Relaxed structures: Bi2O2BrI

In Bi2O2BrI, every Bi atom was replaced by As, In or Sb. Each began in the structure of Bi2O2BrI, and the atoms and the lattice relaxed within its symmetry.

Bi2O2BrI (P4mm), relaxed in PBE+D3 (SIESTA):
{"group": "P4mm", "cell": {"a": 4.029, "c": 8.626}, "sites": [["Bi", "1a", 0, 0, 0.8587], ["Bi", "1b", 0.5, 0.5, 0.1524], ["Br", "1a", 0, 0, 0.3308], ["I", "1b", 0.5, 0.5, 0.6466], ["O", "2c", 0, 0.5, 0.0057]]}

As2O2BrI (P4mm), unstable to distortion according to a learned potential, relaxed in PBE+D3 (SIESTA):
{"group": "P4mm", "cell": {"a": 3.696, "c": 8.601}, "sites": [["As", "1a", 0, 0, 0.8714], ["As", "1b", 0.5, 0.5, 0.1352], ["Br", "1a", 0, 0, 0.3173], ["I", "1b", 0.5, 0.5, 0.6666], ["O", "2c", 0, 0.5, 0.0048]]}

In2O2BrI (P4mm), unstable to distortion according to a learned potential, relaxed in PBE+D3 (SIESTA):
{"group": "P4mm", "cell": {"a": 3.881, "c": 8.553}, "sites": [["Br", "1a", 0, 0, 0.3239], ["I", "1b", 0.5, 0.5, 0.6591], ["In", "1a", 0, 0, 0.8801], ["In", "1b", 0.5, 0.5, 0.1279], ["O", "2c", 0, 0.5, 0.0045]]}

Sb2O2BrI (P4mm), relaxed in PBE+D3 (SIESTA):
{"group": "P4mm", "cell": {"a": 3.916, "c": 8.655}, "sites": [["Br", "1a", 0, 0, 0.3258], ["I", "1b", 0.5, 0.5, 0.6529], ["O", "2c", 0, 0.5, 0.0056], ["Sb", "1a", 0, 0, 0.8627], ["Sb", "1b", 0.5, 0.5, 0.1474]]}

In2O2BrI (P4mm), held on the lattice of Bi2O2BrI, relaxed in PBE+D3(BJ) (VASP):
{"group": "P4mm", "cell": {"a": 3.967, "c": 8.651}, "sites": [["Br", "1a", 0, 0, 0.3126], ["I", "1b", 0.5, 0.5, 0.672], ["In", "1a", 0, 0, 0.8886], ["In", "1b", 0.5, 0.5, 0.1181], ["O", "2c", 0, 0.5, 0.0043]]}

In2O2BrI (P4mm), held on the lattice of Bi2O2BrI, relaxed in PBE+D3 (SIESTA):
{"group": "P4mm", "cell": {"a": 4.029, "c": 8.626}, "sites": [["Br", "1a", 0, 0, 0.3157], ["I", "1b", 0.5, 0.5, 0.6668], ["In", "1a", 0, 0, 0.8886], ["In", "1b", 0.5, 0.5, 0.1199], ["O", "2c", 0, 0.5, 0.0045]]}
